Relaxed structures: Pb7STe6

One point defect at a time was put into Pb7STe6: Pb vacancy (site 3 of 4); S interstitial. The perfect cell has 42 atoms. Its lattice was held, and the atoms relaxed.

Pb7STe6 (C2/m), relaxed in r2SCAN (our DFT code):
{"group": "C2/m", "cell": {"a": 7.905, "b": 4.564, "c": 26.19, "beta": 95.77}, "sites": [["Pb", "2a", 0, 0, 0], ["Pb", "4i", 0.0689, 0.5, 0.7065], ["Pb", "4i", 0.1467, 0, 0.4406], ["Pb", "4i", 0.2155, 0.5, 0.1467], ["S", "2d", 0, 0.5, 0.5], ["Te", "4i", 0.0733, 0, 0.22], ["Te", "4i", 0.1422, 0.5, 0.9267], ["Te", "4i", 0.2111, 0, 0.6332]]}

Pb7STe6 (C2/m), relaxed in PBEsol (our DFT code):
{"group": "C2/m", "cell": {"a": 7.794, "b": 4.5, "c": 25.829, "beta": 95.77}, "sites": [["Pb", "2a", 0, 0, 0], ["Pb", "4i", 0.0688, 0.5, 0.7062], ["Pb", "4i", 0.1469, 0, 0.4411], ["Pb", "4i", 0.2155, 0.5, 0.1468], ["S", "2d", 0, 0.5, 0.5], ["Te", "4i", 0.0734, 0, 0.2202], ["Te", "4i", 0.1422, 0.5, 0.9266], ["Te", "4i", 0.211, 0, 0.6329]]}

Pb7STe6 (C2/m), relaxed in LDA (CP2K):
{"group": "C2/m", "cell": {"a": 7.689, "b": 4.439, "c": 25.452, "beta": 95.78}, "sites": [["Pb", "2a", 0, 0, 0], ["Pb", "4i", 0.0689, 0.5, 0.7061], ["Pb", "4i", 0.1468, 0, 0.4412], ["Pb", "4i", 0.2155, 0.5, 0.1469], ["S", "2d", 0, 0.5, 0.5], ["Te", "4i", 0.0734, 0, 0.2202], ["Te", "4i", 0.1422, 0.5, 0.9266], ["Te", "4i", 0.2109, 0, 0.6328]]}

A neutral Pb vacancy (site 3 of 4) in Pb7STe6 (C2/m), 42-atom cell, relaxed in r2SCAN (our DFT code):
41
Lattice="0 7.9049 0 6.8458 -3.9524 0 -2.2819 -1.3175 -26.0576" pbc="T T T"
Te 4.56 -2.63 -24.138
Te 2.284 1.312 -24.138
Te -0.001 5.27 -24.142
Pb -0.001 0.003 -22.234
Pb 4.564 0 -22.222
Pb 2.284 3.951 -22.234
Te 2.291 -1.312 -20.341
Te -0.01 2.638 -20.341
Te 4.562 2.624 -20.341
Pb 4.563 -2.622 -18.382
Pb 2.292 1.31 -18.382
Pb -0.01 5.264 -18.376
Te 4.56 -0.002 -16.653
Te 0.003 -0.003 -16.466
Te 2.28 3.956 -16.466
Pb 2.283 -1.317 -14.5
Pb 4.584 2.615 -14.497
Pb -0.007 2.662 -14.497
S 0.227 5.401 -13.054
S 4.571 -2.919 -13.05
S 2.039 1.466 -13.05
Pb -0.002 0.016 -11.486
Pb 2.295 3.943 -11.486
Te 2.29 -1.313 -9.501
Te -0.011 2.64 -9.499
Te 4.563 2.623 -9.499
Pb 4.561 -2.684 -7.77
Pb 2.239 1.34 -7.77
Pb 0.053 5.3 -7.769
Te -0.004 -0.004 -5.68
Te 4.57 0.003 -5.657
Te 2.277 3.95 -5.68
Pb 2.301 -1.306 -3.885
Pb -0.019 2.642 -3.882
Pb 4.56 2.615 -3.882
Te 4.559 -2.633 -1.869
Te 2.282 1.312 -1.869
Te 0.003 5.272 -1.873
Pb 6.843 -3.947 -0.017
Pb 4.562 -0.001 -0.034
Pb 2.285 3.947 -0.017

A neutral Pb vacancy (site 3 of 4) in Pb7STe6 (C2/m), 42-atom cell, relaxed in PBEsol (our DFT code):
41
Lattice="0 7.7942 0 6.75 -3.8971 0 -2.25 -1.299 -25.6985" pbc="T T T"
Te 4.493 -2.59 -23.814
Te 2.254 1.289 -23.814
Te 0 5.196 -23.824
Pb -0.003 -0.001 -21.91
Pb 4.5 0 -21.908
Pb 2.247 3.895 -21.91
Te 2.256 -1.295 -20.046
Te -0.009 2.596 -20.047
Te 4.494 2.591 -20.047
Pb 4.498 -2.612 -18.098
Pb 2.237 1.304 -18.098
Pb 0.008 5.201 -18.098
Te 4.493 -0.004 -16.373
Te 0.001 -0.005 -16.223
Te 2.246 3.901 -16.223
Pb 2.289 -1.276 -14.255
Pb 4.509 2.54 -14.264
Pb -0.046 2.635 -14.264
S 4.503 -2.819 -12.873
S 2.06 1.413 -12.873
S 0.178 5.299 -12.87
Pb -0.003 0.009 -11.313
Pb 2.256 3.891 -11.313
Te 2.286 -1.278 -9.422
Te -0.023 2.609 -9.406
Te 4.498 2.573 -9.406
Pb 4.497 -2.651 -7.653
Pb 2.203 1.323 -7.653
Pb 0.069 5.236 -7.671
Te -0.003 -0.007 -5.641
Te 4.515 0.008 -5.648
Te 2.242 3.898 -5.641
Pb 2.281 -1.281 -3.836
Pb -0.023 2.606 -3.829
Pb 4.495 2.575 -3.829
Te 4.496 -2.603 -1.876
Te 2.244 1.299 -1.876
Te 0.011 5.203 -1.883
Pb 6.745 -3.893 -0.011
Pb 4.501 0 -0.035
Pb 2.251 3.891 -0.011

A neutral Pb vacancy (site 3 of 4) in Pb7STe6 (C2/m), 42-atom cell, relaxed in LDA (CP2K):
41
Lattice="0 7.6886 0 6.6585 -3.8443 0 -2.2195 -1.2814 -25.3225" pbc="T T T"
Te 4.432 -2.554 -23.461
Te 2.224 1.271 -23.461
Te -0.001 5.125 -23.471
Pb -0.003 -0.001 -21.598
Pb 4.44 0 -21.587
Pb 2.217 3.842 -21.598
Te -0.005 2.559 -19.753
Te 4.433 2.56 -19.753
Te 2.224 -1.279 -19.749
Pb 4.437 -2.561 -17.839
Pb 2.22 1.278 -17.839
Pb -0.003 5.124 -17.837
Te 4.433 -0.004 -16.13
Te 0.002 -0.005 -15.986
Te 2.217 3.849 -15.986
Pb 2.238 -1.271 -14.053
Pb 4.452 2.527 -14.06
Pb -0.025 2.592 -14.06
S 4.444 -2.788 -12.673
S 2.027 1.398 -12.673
S 0.18 5.23 -12.673
Pb -0.002 0.012 -11.138
Pb 2.228 3.837 -11.138
Te 2.268 -1.253 -9.286
Te 4.437 2.518 -9.272
Te -0.04 2.584 -9.272
Pb 0.093 5.18 -7.562
Pb 4.436 -2.644 -7.549
Pb 2.148 1.32 -7.549
Te 4.448 0.005 -5.565
Te -0.003 -0.007 -5.545
Te 2.212 3.846 -5.545
Pb 2.258 -1.259 -3.787
Pb 4.437 2.527 -3.783
Pb -0.032 2.579 -3.783
Te 4.435 -2.57 -1.841
Te 2.211 1.282 -1.841
Te 0.01 5.132 -1.847
Pb 6.654 -3.84 -0.015
Pb 4.437 -0.001 -0.045
Pb 2.221 3.838 -0.015

A neutral S interstitial in Pb7STe6 (C2/m), 42-atom cell, relaxed in r2SCAN (our DFT code):
43
Lattice="0 7.9049 0 6.8458 -3.9524 0 -2.2819 -1.3175 -26.0576" pbc="T T T"
Pb 2.229 -1.286 -25.985
Pb 4.512 2.665 -25.985
Pb -0.053 2.666 -25.877
Te 4.485 -2.619 -24.043
Te 2.254 1.335 -24.041
Te -0.052 5.329 -24.041
Pb -0.053 0.041 -22.209
Pb 4.519 0.025 -22.209
Pb 2.222 3.979 -22.205
Te 2.229 -1.285 -20.305
Te -0.055 2.665 -20.291
Te 4.513 2.664 -20.305
Pb 4.503 -2.609 -18.463
Pb 2.233 1.352 -18.462
Pb -0.048 5.302 -18.462
Te -0.053 0.03 -16.553
Te 4.51 0.03 -16.553
Te 2.229 3.983 -16.558
Pb 2.229 -1.28 -14.708
Pb -0.059 2.662 -14.707
Pb 4.517 2.663 -14.708
S 4.54 -2.587 -13.157
S 2.226 1.319 -13.158
S -0.08 5.313 -13.158
Pb -0.055 0.03 -11.698
Pb 4.51 0.03 -11.698
Pb 2.228 3.982 -11.703
Te 2.23 -1.326 -9.781
Te -0.02 2.685 -9.781
Te 4.477 2.686 -9.781
Pb 4.596 -2.555 -7.899
Pb 2.228 1.251 -7.902
Pb -0.138 5.348 -7.902
S 2.23 3.984 -7.102
Te -0.051 0.03 -5.765
Te 4.511 0.033 -5.765
Te 2.227 3.982 -4.721
Pb 2.231 -0.994 -3.712
Pb -0.31 2.517 -3.714
Pb 4.766 2.521 -3.712
Te 4.419 -2.657 -1.725
Te 2.228 1.455 -1.724
Te 0.039 5.247 -1.724

A neutral S interstitial in Pb7STe6 (C2/m), 42-atom cell, relaxed in PBEsol (our DFT code):
43
Lattice="0 7.7942 0 6.75 -3.8971 0 -2.25 -1.299 -25.6985" pbc="T T T"
Pb 2.198 -1.268 -25.641
Pb 4.448 2.628 -25.641
Pb -0.053 2.628 -25.48
Te 4.409 -2.59 -23.727
Te 2.234 1.31 -23.725
Te -0.051 5.268 -23.725
Pb -0.053 0.048 -21.891
Pb 4.462 0.021 -21.891
Pb 2.184 3.92 -21.888
Te 2.198 -1.266 -20.036
Te -0.055 2.627 -20.013
Te 4.45 2.627 -20.036
Pb 4.439 -2.573 -18.189
Pb 2.204 1.329 -18.188
Pb -0.05 5.232 -18.188
Te -0.053 0.031 -16.326
Te 4.448 0.029 -16.326
Te 2.198 3.927 -16.33
Pb 2.199 -1.265 -14.475
Pb -0.056 2.626 -14.475
Pb 4.451 2.627 -14.475
S 4.474 -2.553 -12.986
S 2.195 1.304 -12.988
S -0.075 5.237 -12.988
Pb 2.197 3.927 -11.554
Pb -0.053 0.029 -11.524
Pb 4.446 0.03 -11.524
Te 2.199 -1.317 -9.656
Te -0.011 2.652 -9.656
Te 4.407 2.654 -9.656
Pb 4.556 -2.505 -7.773
Pb 2.196 1.208 -7.776
Pb -0.158 5.286 -7.776
S 2.201 3.929 -7.05
Te -0.05 0.029 -5.703
Te 4.448 0.032 -5.703
Te 2.194 3.925 -4.655
Pb 2.2 -0.976 -3.654
Pb -0.311 2.479 -3.654
Pb 4.702 2.484 -3.654
Te 4.328 -2.637 -1.724
Te 2.196 1.467 -1.723
Te 0.066 5.156 -1.723

A neutral S interstitial in Pb7STe6 (C2/m), 42-atom cell, relaxed in LDA (CP2K):
43
Lattice="0 7.6886 0 6.6585 -3.8443 0 -2.2195 -1.2814 -25.3225" pbc="T T T"
Pb 2.168 -1.251 -25.26
Pb 4.388 2.593 -25.26
Pb -0.052 2.592 -25.119
Te 4.357 -2.551 -23.366
Te 2.196 1.296 -23.364
Te -0.051 5.187 -23.364
Pb -0.053 0.045 -21.573
Pb 4.4 0.022 -21.573
Pb 2.157 3.868 -21.571
Te 2.168 -1.25 -19.731
Te -0.054 2.591 -19.715
Te 4.389 2.592 -19.731
Pb 4.38 -2.537 -17.928
Pb 2.174 1.311 -17.927
Pb -0.049 5.161 -17.927
Te -0.052 0.03 -16.079
Te 4.387 0.029 -16.079
Te 2.169 3.875 -16.084
Pb 2.169 -1.248 -14.273
Pb -0.055 2.591 -14.274
Pb 4.391 2.592 -14.273
S 4.418 -2.516 -12.791
S 2.164 1.285 -12.794
S -0.076 5.166 -12.794
Pb -0.053 0.028 -11.373
Pb 4.385 0.029 -11.373
Pb 2.168 3.874 -11.392
Te 2.17 -1.294 -9.522
Te -0.014 2.614 -9.522
Te 4.352 2.616 -9.522
Pb 4.485 -2.476 -7.675
Pb 2.166 1.203 -7.677
Pb -0.146 5.208 -7.677
S 2.172 3.876 -6.961
Te -0.05 0.029 -5.612
Te 4.387 0.032 -5.612
Te 2.163 3.871 -4.562
Pb 2.17 -0.961 -3.612
Pb -0.309 2.444 -3.612
Pb 4.64 2.449 -3.612
Te 4.285 -2.592 -1.679
Te 2.166 1.428 -1.676
Te 0.048 5.096 -1.676
